Relaxed structures: SiGe

Biaxial strain was applied to SiGe in the (001) plane. Positive strain is tensile. Indices refer to the conventional cell of the ordered crystal (P1). On the cubic axes of the simpler crystal in which Si and Ge aren't told apart, (001) is of the type {111}. The atoms and the rest of the lattice relaxed, so that the only stress is the imposed one.

SiGe (Cm), relaxed in PBE (GPAW):
{"group": "Cm", "cell": {"a": 20.607, "b": 3.973, "c": 6.868, "beta": 109.42}, "sites": [["Ge", "2a", 0.0826, 0.5, 0.2534], ["Ge", "2a", 0.0839, 0, 0.7464], ["Ge", "2a", 0.1267, 0, 0.1277], ["Ge", "2a", 0.2899, 0.5, 0.1226], ["Ge", "2a", 0.4161, 0, 0.7496], ["Ge", "2a", 0.4176, 0.5, 0.2507], ["Si", "2a", 0.1266, 0.5, 0.6257], ["Si", "2a", 0.2491, 0.5, 0.7438], ["Si", "2a", 0.2508, 0, 0.2558], ["Si", "2a", 0.2899, 0, 0.624], ["Si", "2a", 0.4583, 0, 0.125], ["Si", "2a", 0.4585, 0.5, 0.6253]]}

SiGe (Cm), -1.6% biaxial strain in the (001) plane, relaxed in PBE (GPAW):
12
Lattice="0.0028 -3.9078 0.002 6.7581 0.001 -0.0013 3.3753 -1.9467 9.7788" pbc="T T T"
Ge 2.282 -3.907 1.631
Ge 5.605 -1.952 1.605
Ge 6.753 -3.905 2.49
Si 3.385 -1.952 2.484
Si 6.725 -3.904 4.899
Si 3.413 -1.95 4.862
Si 4.499 -3.903 5.68
Ge 7.889 -1.949 5.68
Ge 4.503 -3.902 8.128
Ge 7.883 -1.947 8.158
Si 9.01 -3.9 8.972
Si 5.627 -1.947 8.975

SiGe (Cm), -0.8% biaxial strain in the (001) plane, relaxed in PBE (GPAW):
12
Lattice="0.0029 -3.9396 0.0019 6.8131 0.001 -0.0013 3.4028 -1.9624 9.7477" pbc="T T T"
Ge 2.301 -3.938 1.631
Ge 5.65 -1.968 1.605
Ge 6.808 -3.937 2.476
Si 3.413 -1.967 2.473
Si 6.779 -3.935 4.887
Si 3.441 -1.966 4.851
Si 4.536 -3.935 5.657
Ge 7.953 -1.964 5.656
Ge 4.54 -3.933 8.108
Ge 7.947 -1.963 8.136
Si 9.082 -3.932 8.939
Si 5.673 -1.963 8.942

SiGe (Cm), +0.8% biaxial strain in the (001) plane, relaxed in PBE (GPAW):
12
Lattice="0.0029 -4.0031 0.0019 6.923 0.001 -0.0013 3.4577 -1.9937 9.6894" pbc="T T T"
Ge 2.339 -4.002 1.631
Ge 5.741 -2 1.605
Ge 6.917 -4 2.45
Si 3.468 -1.999 2.451
Si 3.497 -1.997 4.83
Si 6.888 -3.998 4.864
Si 4.611 -3.998 5.615
Ge 8.079 -1.996 5.612
Ge 4.613 -3.996 8.069
Ge 8.075 -1.994 8.096
Si 9.228 -3.995 8.877
Si 5.766 -1.994 8.881

SiGe (Cm), +1.6% biaxial strain in the (001) plane, relaxed in PBE (GPAW):
12
Lattice="0.0029 -4.0349 0.0018 6.9779 0.001 -0.0013 3.4852 -2.0095 9.6622" pbc="T T T"
Ge 2.357 -4.033 1.631
Ge 5.786 -2.015 1.605
Ge 6.972 -4.032 2.438
Si 3.496 -2.015 2.44
Si 3.525 -2.013 4.82
Si 6.943 -4.03 4.854
Si 4.648 -4.03 5.596
Ge 8.143 -2.012 5.592
Ge 4.649 -4.028 8.051
Ge 8.14 -2.01 8.078
Si 9.301 -4.027 8.848
Si 5.812 -2.01 8.853

SiGe (Cm), +1.6% biaxial strain in the (001) plane, other dimensions held, relaxed in PBE (GPAW):
12
Lattice="0.0029 -4.0349 0.0028 6.9779 0.001 -0.0011 3.4855 -2.0117 9.7144" pbc="T T T"
Ge 2.357 -4.034 1.639
Ge 5.787 -2.016 1.612
Ge 6.972 -4.032 2.455
Si 3.496 -2.016 2.456
Si 3.525 -2.014 4.844
Si 6.943 -4.031 4.878
Si 4.649 -4.031 5.629
Ge 8.143 -2.013 5.625
Ge 4.649 -4.03 8.093
Ge 8.14 -2.012 8.12
Si 9.301 -4.029 8.899
Si 5.812 -2.012 8.903
